Computed properties of K2ZrWCl6 (P-3m1)

This crystal was built from Cs2TiWI6 (P-3m1; itself made from CsVBr3 by substitution) by replacing I by Cl, then replacing Ti by Zr, then replacing Cs by K.

How was it computed?
Structure relaxed by PBE in the program Quantum ESPRESSO. Also run on that structure: the hybrid HSE06@PBE (GPAW). Relaxed separately: the machine-learned potential MACE-MPA-0.

Computing times, on virtual CPUs of a shared server
Method | k-points | One run
PBE (Quantum ESPRESSO) | 4×4×5 | 2.3 min on 2 CPUs
r2SCAN (VASP) | 4×4×5 | not given
HSE06@PBE (GPAW) | 2×2×3 | not given
MACE-MPA-0 | n/a | under 1 s on 1 CPU
One run is the wall time to compute the 10-atom cell from scratch, at fixed geometry with those k-points, plus any analysis of its bands, orbitals and charges, which differs between methods.

A machine-learned potential finds that this structure, once disturbed, distorts and gains at least 24 meV per atom. Spin-orbit coupling is left out of the properties listed below, though the crystal holds W.

Where are the atoms?
The crystal is trigonal (P-3m1). Its primitive cell in fractional coordinates:
a, b, c = 7.585, 7.585, 5.282 Å; α, β, γ = 90°, 90°, 120°
Zr 0 0 0
Cl 0.1705 0.8295 0.2653
Cl 0.8295 0.6591 0.7347
Cl 0.1705 0.3409 0.2653
Cl 0.8295 0.1705 0.7347
Cl 0.3409 0.1705 0.7347
Cl 0.6591 0.8295 0.2653
K 0.6667 0.3333 0.2513
K 0.3333 0.6667 0.7487
W 0 0 0.5

What does the calculation predict?
Band gap (eV): PBE gives 0.41, HSE06@PBE gives 0.82
Formation energy (eV/atom): PBE gives −1.314, MACE-MPA-0 gives −1.312
Volume per atom (Å³): PBE gives 26.32, MACE-MPA-0 gives 25.22
Harmonic-mean electron mass (m_e): PBE gives 0.089
Harmonic-mean hole mass (m_e): PBE gives 0.29

In PBE the gap is indirect; the valence edge is mainly W d; the conduction edge is mainly Zr d.

What is known of its stability?
At 0 K, MACE-MPA-0 finds it unstable, with imaginary vibration at the zone centre (down to 63i cm⁻¹).